Relaxed structures: TiTaRu2

In TiTaRu2, one Ru atom in 12 (site 1 of 2) was replaced by Mn, Fe or Ni. All runs used one cell of 24 atoms, in which the atoms and the lattice relaxed.

Mn substituting for Ru (site 1 of 2) in TiTaRu2 (Cmmm), 1 in 12, relaxed in r2SCAN:
24
Lattice="0 0 -6.2048 -6.2136 0.0005 0 3.1061 9.2997 0" pbc="T T T"
Ti -3.127 6.216 -6.184
Ta 0.018 6.234 -6.186
Ta 0.018 9.279 -6.186
Ti 3.086 9.275 -6.183
Ru -4.695 1.552 -4.654
Ru -1.512 1.551 -4.654
Ru -1.553 4.65 -4.654
Ru -4.657 4.652 -4.654
Ru -1.603 7.749 -4.654
Mn 1.553 7.749 -4.654
Ta -3.102 3.086 -3.099
Ti 0.004 3.109 -3.098
Ti -3.127 6.216 -3.123
Ta 0.018 6.234 -3.121
Ta 0.018 9.279 -3.121
Ti 3.086 9.275 -3.124
Ru -4.692 1.541 -1.551
Ru -1.515 1.55 -1.551
Ru -4.659 4.651 -1.551
Ru -1.552 4.661 -1.551
Ru -1.586 7.749 -1.551
Ru 1.597 7.748 -1.551
Ta -3.102 3.086 -0.004
Ti 0.004 3.109 -0.005

Mn substituting for Ru (site 1 of 2) in TiTaRu2 (Cmmm), 1 in 12, relaxed in PBEsol:
24
Lattice="0 0 -6.1603 -6.1827 0.0006 0 3.0905 9.25 0" pbc="T T T"
Ti -3.113 6.18 -6.139
Ta 0.02 6.207 -6.141
Ta 0.019 9.229 -6.141
Ti 3.069 9.224 -6.138
Ru -4.681 1.54 -4.62
Ru -1.494 1.547 -4.62
Ru -4.632 4.624 -4.62
Ru -1.545 4.628 -4.62
Ru -1.609 7.708 -4.62
Mn 1.547 7.707 -4.62
Ta -3.086 3.064 -3.077
Ti 0.006 3.097 -3.076
Ti -3.113 6.18 -3.101
Ta 0.02 6.207 -3.1
Ta 0.019 9.229 -3.099
Ti 3.069 9.224 -3.103
Ru -4.678 1.529 -1.54
Ru -1.496 1.541 -1.54
Ru -4.634 4.628 -1.54
Ru -1.544 4.64 -1.54
Ru -1.587 7.708 -1.54
Ru 1.6 7.707 -1.54
Ta -3.086 3.064 -0.004
Ti 0.006 3.097 -0.004

Fe substituting for Ru (site 1 of 2) in TiTaRu2 (Cmmm), 1 in 12, spin-polarized, relaxed in r2SCAN:
24
Lattice="0 0 -6.2117 -6.2096 -0.0003 0 3.1053 9.3339 0" pbc="T T T"
Ti -3.125 6.24 -6.193
Ta 0.019 6.254 -6.19
Ta 0.02 9.307 -6.19
Ti 3.085 9.313 -6.192
Ru -4.685 1.556 -4.659
Ru -1.523 1.576 -4.659
Ru -4.661 4.647 -4.659
Ru -1.555 4.668 -4.659
Ru -1.587 7.777 -4.659
Fe 1.587 7.778 -4.659
Ta -3.103 3.103 -3.102
Ti 0.002 3.117 -3.101
Ti -3.125 6.24 -3.124
Ta 0.019 6.254 -3.128
Ta 0.02 9.307 -3.127
Ti 3.085 9.313 -3.125
Ru -4.682 1.551 -1.553
Ru -1.523 1.56 -1.553
Ru -1.551 4.672 -1.553
Ru 1.548 4.662 -1.553
Ru -1.583 7.777 -1.553
Ru 1.584 7.777 -1.553
Ta -3.103 3.103 -0.004
Ti 0.002 3.117 -0.005

Fe substituting for Ru (site 1 of 2) in TiTaRu2 (Cmmm), 1 in 12, spin-polarized, relaxed in PBEsol:
24
Lattice="0 0 -6.1579 -6.1785 0.0001 0 3.0892 9.2786 0" pbc="T T T"
Ti -3.11 6.197 -6.139
Ta 0.021 6.229 -6.135
Ta 0.02 9.25 -6.135
Ti 3.067 9.258 -6.137
Ru -4.675 1.543 -4.618
Ru -1.504 1.567 -4.618
Ru -4.638 4.62 -4.618
Ru -1.547 4.644 -4.618
Ru -1.604 7.731 -4.618
Fe 1.596 7.73 -4.618
Ta -3.086 3.075 -3.075
Ti 0.003 3.107 -3.074
Ti -3.11 6.197 -3.098
Ta 0.021 6.229 -3.102
Ta 0.02 9.25 -3.102
Ti 3.067 9.258 -3.1
Ru -4.67 1.535 -1.539
Ru -1.502 1.551 -1.539
Ru 1.541 4.635 -1.539
Ru -1.542 4.652 -1.539
Ru -1.59 7.732 -1.539
Ru 1.591 7.731 -1.539
Ta -3.086 3.075 -0.004
Ti 0.003 3.107 -0.005

Ni substituting for Ru (site 1 of 2) in TiTaRu2 (Cmmm), 1 in 12, relaxed in r2SCAN:
24
Lattice="0 0 -6.1896 -6.2215 0.0135 0 3.0909 9.3188 0" pbc="T T T"
Ta -0.001 6.288 -6.156
Ti 3.036 9.314 -6.16
Ta -0.001 9.289 -6.137
Ru -4.724 1.582 -4.642
Ru -1.55 1.613 -4.642
Ru -1.577 4.687 -4.642
Ru 1.538 4.651 -4.642
Ni 1.825 7.521 -4.642
Ru -1.645 7.789 -4.642
Ta -3.13 3.103 -3.088
Ti -0.013 3.134 -3.089
Ti -3.12 6.218 -3.077
Ta -0.001 6.288 -3.128
Ta -0.001 9.289 -3.147
Ti 3.036 9.314 -3.125
Ru -4.706 1.557 -1.547
Ru -1.545 1.577 -1.547
Ru -1.559 4.68 -1.547
Ru 1.531 4.667 -1.547
Ru -1.628 7.797 -1.547
Ru 1.554 7.785 -1.547
Ta -3.13 3.103 -0.006
Ti -0.013 3.134 -0.006
Ti -3.12 6.218 -0.018

Ni substituting for Ru (site 1 of 2) in TiTaRu2 (Cmmm), 1 in 12, relaxed in PBEsol:
24
Lattice="0 0 -6.1476 -6.211 0.0129 0 3.0864 9.2595 0" pbc="T T T"
Ta 0.002 6.261 -6.111
Ta -0.002 9.226 -6.097
Ti 3.038 9.259 -6.125
Ru -4.732 1.568 -4.611
Ru -1.533 1.593 -4.611
Ru 1.534 4.625 -4.611
Ru -1.574 4.651 -4.611
Ni 1.834 7.529 -4.611
Ru -1.665 7.735 -4.611
Ta -3.123 3.068 -3.068
Ti -0.012 3.121 -3.069
Ti -3.114 6.164 -3.057
Ta 0.002 6.261 -3.11
Ta -0.002 9.226 -3.124
Ti 3.038 9.259 -3.097
Ru -4.712 1.541 -1.537
Ru -1.53 1.566 -1.537
Ru 1.525 4.631 -1.537
Ru -1.553 4.652 -1.537
Ru -1.642 7.742 -1.537
Ru 1.569 7.731 -1.537
Ta -3.123 3.068 -0.006
Ti -0.012 3.121 -0.005
Ti -3.114 6.164 -0.017
